Nb4Ni3Ir5 (Pm)

Nb4Ni3Ir5 was built from NbCo2 (P63/mmc) by replacing 37.5% of the Co by Ni in an ordered pattern, then replacing Co by Ir.

Structure relaxed by r2SCAN in the program VASP. Relaxed separately: the machine-learned potential SevenNet-0.

Computing times, on virtual CPUs of a shared Intel Xeon server
Method | k-points | One run
r2SCAN (VASP) | 8×8×4 | 4.6 min on 16 CPUs
TASK (VASP) | 8×8×4 | 5.7 min on 12 CPUs
SevenNet-0 | n/a | under 1 s on 1 CPU
One run is the wall time to compute the 12-atom cell from scratch, at fixed geometry with those k-points, plus any analysis of its bands, orbitals and charges, which differs between methods.

A machine-learned potential finds that this structure, once disturbed, distorts and gains at least 6 meV per atom. The properties listed below are for a state with no moment on Ni. The density of states is a broadened average over interpolated bands, and can be 20% or more from the value at the Fermi level itself.

The crystal is monoclinic (Pm). Its primitive cell in fractional coordinates:
a, b, c = 5.048, 4.942, 8.295 Å; α, β, γ = 90°, 90°, 121.63°
Ir 0.9837 0.9931 0.9965
Ir 0.9837 0.9931 0.5035
Ir 0.1783 0.825 0.75
Ir 0.8796 0.2414 0.25
Ir 0.3315 0.1331 0.25
Ni 0.7802 0.6781 0.25
Ni 0.1639 0.3244 0.75
Ni 0.6572 0.8031 0.75
Nb 0.3442 0.672 0.0656
Nb 0.6768 0.3323 0.9299
Nb 0.6768 0.3323 0.5701
Nb 0.3442 0.672 0.4344

Formation energy (eV/atom): r2SCAN gives −0.368, SevenNet-0 gives −0.333
Volume per atom (Å³): r2SCAN gives 14.68, SevenNet-0 gives 14.87
Density of states within 0.4 eV of E_F (states/eV per atom): r2SCAN gives 0.97

It has no band gap in r2SCAN, and the states at the Fermi level are mainly Nb d, Ir d and Ni d.

At 0 K, SevenNet-0 finds a vibration that is very soft or unstable.